Relaxed structures: MgGeO3

In MgGeO3, every Ge atom was replaced by Si, Ti or Hf. Each began in the structure of MgGeO3, and the atoms and the lattice relaxed within its symmetry.

MgSiO3 (C2/c), relaxed in PBEsol (VASP):
{"group": "C2/c", "cell": {"a": 9.389, "b": 8.824, "c": 5.0, "beta": 102.14}, "sites": [["Mg", "4e", 0, 0.0953, 0.75], ["Mg", "4e", 0, 0.2725, 0.25], ["O", "8f", 0.1207, 0.2648, 0.6313], ["O", "8f", 0.121, 0.0915, 0.1401], ["O", "8f", 0.1459, 0.4406, 0.0818], ["Si", "8f", 0.2015, 0.4091, 0.7867]]}

MgTiO3 (C2/c), relaxed in PBEsol (VASP):
{"group": "C2/c", "cell": {"a": 9.674, "b": 9.022, "c": 5.339, "beta": 101.24}, "sites": [["Mg", "4e", 0, 0.0883, 0.75], ["Mg", "4e", 0, 0.2631, 0.25], ["O", "8f", 0.1155, 0.0909, 0.1276], ["O", "8f", 0.1171, 0.2552, 0.6214], ["O", "8f", 0.133, 0.4233, 0.114], ["Ti", "8f", 0.1932, 0.407, 0.8026]]}

MgHfO3 (Cmce), relaxed in PBEsol (VASP):
{"group": "Cmce", "cell": {"a": 10.138, "b": 9.185, "c": 5.107}, "sites": [["Hf", "8f", 0, 0.1528, 0.8475], ["Mg", "8e", 0.25, 0.1424, 0.25], ["O", "8d", 0.1318, 0, 0], ["O", "16g", 0.1238, 0.2023, 0.5427]]}

MgTiO3 (C2/c), held on the lattice of MgGeO3, relaxed in PBEsol (VASP):
{"group": "C2/c", "cell": {"a": 9.604, "b": 8.935, "c": 5.172, "beta": 100.71}, "sites": [["Mg", "4e", 0, 0.0864, 0.75], ["Mg", "4e", 0, 0.2634, 0.25], ["O", "8f", 0.1154, 0.0908, 0.1273], ["O", "8f", 0.119, 0.2502, 0.6196], ["O", "8f", 0.1304, 0.4223, 0.116], ["Ti", "8f", 0.1936, 0.4048, 0.8001]]}
